Relaxed structures: Te5Se4

In Te5Se4, one Se atom in 16 (site 2 of 4) was replaced by As or Sb. All runs used one cell of 36 atoms, in which the atoms and the lattice relaxed.

Te5Se4 (P1), relaxed in PBEsol (VASP):
36
Lattice="-8.3878 0.0245 -5.6162 -4.1772 -7.3034 5.6244 -2.0816 3.6069 11.1947" pbc="T T T"
Te -9.356 -3.651 -1.857
Se -7.285 -0.019 -1.89
Te -3.074 -0.012 -1.861
Se -11.033 -4.599 0.001
Te -8.899 -0.966 0.016
Se -4.75 -0.96 -0.003
Te -11.103 -2.629 1.792
Te -4.82 1.01 1.787
Se -8.893 -6.345 1.92
Te -6.844 -2.678 1.877
Se -2.611 -2.706 1.916
Se -8.898 0.942 1.895
Se -5.18 -3.683 3.731
Te -7.256 -0.028 3.739
Te -9.303 -3.664 3.764
Te -3.021 -0.024 3.76
Se -11.048 -4.581 5.574
Te -6.793 -4.63 5.637
Se -8.932 -0.976 5.596
Se -4.766 -0.941 5.57
Te -6.798 2.657 5.612
Te -9.002 0.994 7.387
Te -4.738 -6.341 7.498
Te -11.026 -2.694 7.477
Se -6.793 -2.722 7.516
Te -4.743 0.946 7.473
Se -9.362 -3.699 9.33
Se -3.079 -0.059 9.326
Te -13.485 -3.68 9.364
Te -5.15 -3.692 9.359
Te -7.203 -0.041 9.359
Se -6.827 -4.64 11.217
Se -8.948 -0.957 11.169
Te -4.693 -1.007 11.232
Se -2.665 2.682 11.165
Te -6.897 -2.67 13.007

Sb substituting for Se (site 2 of 4) in Te5Se4 (P1), 1 in 16, relaxed in PBEsol (VASP):
36
Lattice="-8.3903 0.031 -5.6201 -4.189 -7.4691 5.6558 -2.0106 3.5238 11.084" pbc="T T T"
Se -7.358 -0.013 -1.919
Te -3.095 -0.008 -1.859
Te -9.235 -3.727 -1.822
Se -4.779 -1.052 -0.054
Se -10.961 -4.691 0.027
Te -8.972 -0.971 -0.045
Te -6.838 -2.751 1.85
Te -11.077 -2.691 1.812
Se -8.924 0.923 1.821
Te -4.897 0.899 1.762
Se -8.902 -6.492 1.958
Se -2.544 -2.727 1.976
Te -7.249 -0.125 3.632
Te -9.247 -3.775 3.739
Te -3.035 -0.111 3.703
Sb -4.86 -3.735 3.77
Se -4.745 -1.203 5.429
Se -11.02 -4.767 5.527
Se -8.927 -1.111 5.514
Te -6.74 2.555 5.515
Te -6.795 -4.804 5.645
Te -8.954 0.883 7.286
Te -10.972 -2.9 7.421
Te -4.71 0.833 7.425
Te -4.793 -6.468 7.496
Se -6.785 -2.863 7.524
Te -7.132 -0.188 9.243
Se -9.319 -3.951 9.268
Te -13.403 -3.88 9.313
Se -3.067 -0.177 9.259
Te -5.186 -3.88 9.379
Se -8.871 -1.157 11.039
Se -2.595 2.602 11.037
Se -6.849 -4.868 11.137
Te -4.665 -1.169 11.175
Te -6.821 -2.705 13.068
